Relaxed structures: Al3Ga3As4Sb2

Films of Al3Ga3As4Sb2 with (010) faces were cut to different thicknesses. Each has the bulk's composition, and bare surfaces. Indices refer to the conventional cell of the ordered crystal (Cm). The in-plane lattice was held at the bulk's, and all atoms relaxed.

The (010) surface of Al3Ga3As4Sb2 (Cm), 6.3 Å film, relaxed in r2SCAN:
12
Lattice="7.1433 -0.0006 0 -2.3811 6.7358 0 0 0 17.3977" pbc="T T F"
As 2.412 0.811 6.418
As 4.784 4.199 6.42
Ga -2.152 6.579 6.94
Al 2.62 3.192 6.952
Ga 3.258 0.224 8.699
Sb 5.773 0.989 8.699
Al 5.598 3.621 8.699
Sb 0.997 4.329 8.699
Al 2.62 3.192 10.446
Ga -2.152 6.579 10.458
As 2.412 0.811 10.98
As 4.784 4.199 10.978

The (010) surface of Al3Ga3As4Sb2 (Cm), 6.3 Å film, relaxed in PBE:
12
Lattice="7.2211 0 0 -2.4064 6.8091 0 0 0 17.3977" pbc="T T F"
As 2.447 0.821 6.384
As 4.841 4.234 6.393
Ga -2.176 6.652 6.925
Al 2.657 3.22 6.963
Ga 3.284 0.237 8.699
Sb 5.831 1.016 8.699
Al 5.643 3.671 8.699
Sb 0.997 4.376 8.699
Al 2.657 3.22 10.435
Ga -2.176 6.652 10.473
As 2.447 0.821 11.013
As 4.841 4.234 11.004

The (010) surface of Al3Ga3As4Sb2 (Cm), 12.5 Å film, relaxed in r2SCAN:
24
Lattice="7.1433 -0.0006 0 -2.3811 6.7358 0 0 0 23.6505" pbc="T T F"
As 2.465 0.772 6.43
As 4.836 4.167 6.425
Al 2.708 3.131 7.041
Ga -2.069 6.523 7.038
Ga 3.372 0.137 8.646
Al 5.723 3.539 8.637
Sb 5.863 0.919 8.772
Sb 1.096 4.265 8.767
As 2.313 0.886 10.776
As 4.684 4.263 10.78
Ga 7.126 0.016 10.937
Al 2.363 3.371 10.944
Al 3.553 0.004 12.706
Ga 5.935 3.383 12.713
As 5.875 0.895 12.87
As 1.122 4.254 12.874
Sb 2.287 0.897 14.884
Sb 4.672 4.287 14.878
Al 6.914 0.171 15.014
Ga 2.181 3.505 15.004
Ga -0.879 3.155 16.612
Al 1.517 6.499 16.61
As 6.027 0.799 17.226
As 1.274 4.14 17.22

The (010) surface of Al3Ga3As4Sb2 (Cm), 12.5 Å film, relaxed in PBE:
24
Lattice="7.2211 0 0 -2.4064 6.8091 0 0 0 23.6505" pbc="T T F"
As 2.501 0.783 6.361
As 4.891 4.203 6.359
Al 2.746 3.159 7.016
Ga -2.09 6.595 6.99
Ga 3.408 0.14 8.608
Al 5.78 3.58 8.595
Sb 5.925 0.938 8.744
Sb 1.102 4.308 8.74
As 2.341 0.9 10.767
As 4.73 4.308 10.756
Ga 7.202 0.018 10.934
Al 2.387 3.41 10.933
Al 3.59 0.005 12.717
Ga 5.998 3.422 12.717
As 5.933 0.903 12.894
As 1.138 4.305 12.884
Sb 2.305 0.904 14.911
Sb 4.722 4.343 14.907
Ga 2.205 3.545 15.043
Al 6.984 0.176 15.056
Al 1.543 6.563 16.635
Ga -0.887 3.191 16.661
As 6.094 0.799 17.291
As 1.297 4.188 17.29

The (010) surface of Al3Ga3As4Sb2 (Cm), 18.8 Å film, relaxed in r2SCAN:
36
Lattice="7.1433 -0.0006 0 -2.3811 6.7358 0 0 0 29.9033" pbc="T T F"
As 2.494 0.752 6.469
As 4.866 4.146 6.465
Al 2.734 3.113 7.071
Ga -2.042 6.503 7.066
Ga 3.396 0.121 8.69
Al 5.748 3.521 8.681
Sb 5.888 0.901 8.794
Sb 1.121 4.248 8.793
As 2.339 0.868 10.823
As 4.712 4.244 10.829
Al 2.389 3.354 10.964
Ga -2.372 6.733 10.953
Ga -1.191 3.372 12.778
Al 1.195 6.725 12.764
As 5.891 0.886 12.869
As 1.136 4.243 12.879
Al 6.97 0.135 14.952
Sb 2.341 0.866 14.952
Ga 2.223 3.47 14.952
Sb 4.716 4.248 14.952
As 5.891 0.886 17.034
As 1.136 4.243 17.024
Ga -1.191 3.372 17.126
Al 1.195 6.725 17.139
Al 2.389 3.354 18.939
Ga -2.372 6.733 18.951
As 2.339 0.868 19.08
As 4.712 4.244 19.074
Sb 5.888 0.901 21.109
Sb 1.121 4.248 21.111
Ga 3.396 0.121 21.213
Al 5.748 3.521 21.222
Al 2.734 3.113 22.832
Ga -2.042 6.503 22.837
As 2.494 0.752 23.434
As 4.866 4.146 23.439

The (010) surface of Al3Ga3As4Sb2 (Cm), 18.8 Å film, relaxed in PBE:
36
Lattice="7.2211 0 0 -2.4064 6.8091 0 0 0 29.9033" pbc="T T F"
As 2.532 0.762 6.368
As 4.922 4.181 6.367
Al 2.773 3.14 7.012
Ga -2.06 6.575 6.984
Ga 3.434 0.124 8.621
Al 5.805 3.562 8.608
Sb 5.952 0.92 8.73
Sb 1.128 4.291 8.731
As 2.368 0.881 10.783
As 4.758 4.289 10.774
Al 2.414 3.391 10.918
Ga -2.399 6.808 10.912
Al 1.206 6.799 12.744
Ga 6.015 3.41 12.751
As 5.95 0.894 12.855
As 1.152 4.293 12.853
Al 7.046 0.136 14.952
Sb 2.363 0.871 14.952
Ga 2.25 3.506 14.952
Sb 4.767 4.301 14.952
As 5.95 0.894 17.048
As 1.152 4.293 17.051
Ga 6.015 3.41 17.152
Al 1.206 6.799 17.159
Al 2.414 3.391 18.985
Ga -2.399 6.808 18.991
As 2.368 0.881 19.121
As 4.758 4.289 19.129
Sb 5.952 0.92 21.173
Sb 1.128 4.291 21.172
Ga 3.434 0.124 21.282
Al 5.805 3.562 21.295
Al 2.773 3.14 22.891
Ga -2.06 6.575 22.919
As 2.532 0.762 23.536
As 4.922 4.181 23.537
